Computed properties of ZrMoS8 (P422)

This crystal was derived from ZrMoTe8 (P422; itself made from TaTe4 by substitution) by replacing Te by S.

How was it computed?
The geometry is from PBE (GPAW, 550 eV cutoff) under symmetry constraints. Values from the machine-learned potential SevenNet-l3i5 follow a separate relaxation.

Computing times, on virtual CPUs of a shared server
Method | k-points | One run
PBE (GPAW) | 6×6×5 | 2.5 min on 2 CPUs
SevenNet-l3i5 | n/a | under 1 s on 1 CPU
One run is the wall time to compute the 10-atom cell from scratch, at fixed geometry with those k-points, plus any analysis of its bands, orbitals and charges, which differs between methods.

The density of states is a broadened average over interpolated bands, and can be 20% or more from the value at the Fermi level itself. The formation energy's elemental references include the S8 molecule.

Where are the atoms?
Tetragonal, P422 (No. 89), with a = 5.536 Å, c = 6.295 Å
Zr 1b (0, 0, 1/2)
Mo 1a (0, 0, 0)
S 8p (0.126, 0.350, 0.235)

What does the calculation predict?
Formation energy (eV/atom): PBE gives −0.559, SevenNet-l3i5 gives −0.512
Volume per atom (Å³): PBE gives 19.29, SevenNet-l3i5 gives 19.74
Bulk modulus (GPa): SevenNet-l3i5 gives 51
Density of states at E_F (states/eV per atom): PBE gives 0.32

It has no band gap in PBE, and the states at the Fermi level are mainly Mo d and S p. Local-orbital LDA in the program CP2K disagrees on the formation energy, giving −0.823 eV/atom.

What is known of its stability?
At 0 K, SevenNet-l3i5 finds no imaginary vibration in a supercell of 80 atoms.